Relaxed structures: Ga3AlN2As2

In Ga3AlN2As2, every As atom was replaced by P or Sb. Each began in the structure of Ga3AlN2As2, and the atoms and the lattice relaxed within its symmetry.

Ga3AlN2As2 (P3m1), relaxed in r2SCAN (our DFT code):
{"group": "P3m1", "cell": {"a": 3.556, "c": 11.97}, "sites": [["Al", "1a", 0, 0, 0.7264], ["As", "1a", 0, 0, 0.4355], ["As", "1a", 0, 0, 0.9318], ["Ga", "1a", 0, 0, 0.2297], ["Ga", "1c", "2/3", "1/3", 0.024], ["Ga", "1c", "2/3", "1/3", 0.5255], ["N", "1c", "2/3", "1/3", 0.1872], ["N", "1c", "2/3", "1/3", 0.69]]}

Ga3AlN2As2 (P3m1), relaxed in HSE06 (our DFT code):
{"group": "P3m1", "cell": {"a": 3.557, "c": 11.978}, "sites": [["Al", "1a", 0, 0, 0.7265], ["As", "1a", 0, 0, 0.4353], ["As", "1a", 0, 0, 0.9316], ["Ga", "1a", 0, 0, 0.2295], ["Ga", "1c", "2/3", "1/3", 0.024], ["Ga", "1c", "2/3", "1/3", 0.526], ["N", "1c", "2/3", "1/3", 0.1872], ["N", "1c", "2/3", "1/3", 0.69]]}

Ga3AlN2As2 (P3m1), relaxed in optB88-vdW (CP2K):
{"group": "P3m1", "cell": {"a": 3.604, "c": 12.214}, "sites": [["Al", "1a", 0, 0, 0.7271], ["As", "1a", 0, 0, 0.4354], ["As", "1a", 0, 0, 0.9306], ["Ga", "1a", 0, 0, 0.2295], ["Ga", "1c", "2/3", "1/3", 0.0237], ["Ga", "1c", "2/3", "1/3", 0.526], ["N", "1c", "2/3", "1/3", 0.1866], ["N", "1c", "2/3", "1/3", 0.691]]}

Ga3AlN2P2 (P3m1), relaxed in r2SCAN (our DFT code):
{"group": "P3m1", "cell": {"a": 3.489, "c": 11.648}, "sites": [["Al", "1a", 0, 0, 0.7298], ["Ga", "1a", 0, 0, 0.2337], ["Ga", "1c", "2/3", "1/3", 0.0188], ["Ga", "1c", "2/3", "1/3", 0.5207], ["N", "1c", "2/3", "1/3", 0.1872], ["N", "1c", "2/3", "1/3", 0.69], ["P", "1a", 0, 0, 0.4365], ["P", "1a", 0, 0, 0.9332]]}

Ga3AlN2P2 (P3m1), relaxed in HSE06 (our DFT code):
{"group": "P3m1", "cell": {"a": 3.49, "c": 11.65}, "sites": [["Al", "1a", 0, 0, 0.7303], ["Ga", "1a", 0, 0, 0.2333], ["Ga", "1c", "2/3", "1/3", 0.0186], ["Ga", "1c", "2/3", "1/3", 0.5213], ["N", "1c", "2/3", "1/3", 0.1872], ["N", "1c", "2/3", "1/3", 0.6901], ["P", "1a", 0, 0, 0.4363], ["P", "1a", 0, 0, 0.9331]]}

Ga3AlN2P2 (P3m1), relaxed in optB88-vdW (CP2K):
{"group": "P3m1", "cell": {"a": 3.532, "c": 11.807}, "sites": [["Al", "1a", 0, 0, 0.7308], ["Ga", "1a", 0, 0, 0.2346], ["Ga", "1c", "2/3", "1/3", 0.0176], ["Ga", "1c", "2/3", "1/3", 0.5203], ["N", "1c", "2/3", "1/3", 0.1868], ["N", "1c", "2/3", "1/3", 0.691], ["P", "1a", 0, 0, 0.4368], ["P", "1a", 0, 0, 0.9321]]}

Ga3AlN2P2 (P3m1), held on the lattice of Ga3AlN2As2, relaxed in r2SCAN (our DFT code):
{"group": "P3m1", "cell": {"a": 3.556, "c": 11.97}, "sites": [["Al", "1a", 0, 0, 0.7305], ["Ga", "1a", 0, 0, 0.2339], ["Ga", "1c", "2/3", "1/3", 0.0188], ["Ga", "1c", "2/3", "1/3", 0.5205], ["N", "1c", "2/3", "1/3", 0.1857], ["N", "1c", "2/3", "1/3", 0.6885], ["P", "1a", 0, 0, 0.4377], ["P", "1a", 0, 0, 0.9344]]}

Ga3AlN2P2 (P3m1), held on the lattice of Ga3AlN2As2, relaxed in PBEsol (our DFT code):
{"group": "P3m1", "cell": {"a": 3.542, "c": 12.015}, "sites": [["Al", "1a", 0, 0, 0.7297], ["Ga", "1a", 0, 0, 0.2334], ["Ga", "1c", "2/3", "1/3", 0.0198], ["Ga", "1c", "2/3", "1/3", 0.5213], ["N", "1c", "2/3", "1/3", 0.186], ["N", "1c", "2/3", "1/3", 0.6887], ["P", "1a", 0, 0, 0.4372], ["P", "1a", 0, 0, 0.9338]]}

Ga3AlN2P2 (P3m1), held on the lattice of Ga3AlN2As2, relaxed in HSE06 (our DFT code):
{"group": "P3m1", "cell": {"a": 3.557, "c": 11.978}, "sites": [["Al", "1a", 0, 0, 0.7309], ["Ga", "1a", 0, 0, 0.2337], ["Ga", "1c", "2/3", "1/3", 0.0185], ["Ga", "1c", "2/3", "1/3", 0.521], ["N", "1c", "2/3", "1/3", 0.1856], ["N", "1c", "2/3", "1/3", 0.6885], ["P", "1a", 0, 0, 0.4375], ["P", "1a", 0, 0, 0.9343]]}

Ga3AlN2P2 (P3m1), held on the lattice of Ga3AlN2As2, relaxed in optB88-vdW (CP2K):
{"group": "P3m1", "cell": {"a": 3.604, "c": 12.216}, "sites": [["Al", "1a", 0, 0, 0.7314], ["Ga", "1a", 0, 0, 0.2338], ["Ga", "1c", "2/3", "1/3", 0.0187], ["Ga", "1c", "2/3", "1/3", 0.5201], ["N", "1c", "2/3", "1/3", 0.1851], ["N", "1c", "2/3", "1/3", 0.6894], ["P", "1a", 0, 0, 0.4377], ["P", "1a", 0, 0, 0.9337]]}
